Relaxed structures: MgSe

The crystal structure of MgSe was changed from zinc blende to wurtzite, rocksalt or R3m. The composition was held, and the atoms and the lattice relaxed within each structure's symmetry.

MgSe (P63mc), relaxed in PBEsol+D3 (SIESTA):
{"group": "P6_3mc", "cell": {"a": 4.221, "c": 6.711}, "sites": [["Mg", "2b", "1/3", "2/3", 0.9977], ["Se", "2b", "1/3", "2/3", 0.3807]]}

MgSe (Fm-3m), relaxed in LDA (ABINIT):
{"group": "Fm-3m", "cell": {"a": 5.394}, "sites": [["Mg", "4a", 0, 0, 0], ["Se", "4b", 0, 0, 0.5]]}

MgSe (R3m), relaxed in SCAN (VASP):
{"group": "R3m", "cell": {"a": 4.2, "c": 30.661}, "sites": [["Mg", "3a", 0, 0, 0.0001], ["Mg", "3a", 0, 0, 0.5554], ["Mg", "3a", 0, 0, 0.7781], ["Se", "3a", 0, 0, 0.4717], ["Se", "3a", 0, 0, 0.6943], ["Se", "3a", 0, 0, 0.9162]]}

MgSe (R3m), relaxed in PBEsol+D3 (SIESTA):
{"group": "R3m", "cell": {"a": 4.206, "c": 30.444}, "sites": [["Mg", "3a", 0, 0, 0.0001], ["Mg", "3a", 0, 0, 0.5559], ["Mg", "3a", 0, 0, 0.7784], ["Se", "3a", 0, 0, 0.4717], ["Se", "3a", 0, 0, 0.6939], ["Se", "3a", 0, 0, 0.9158]]}
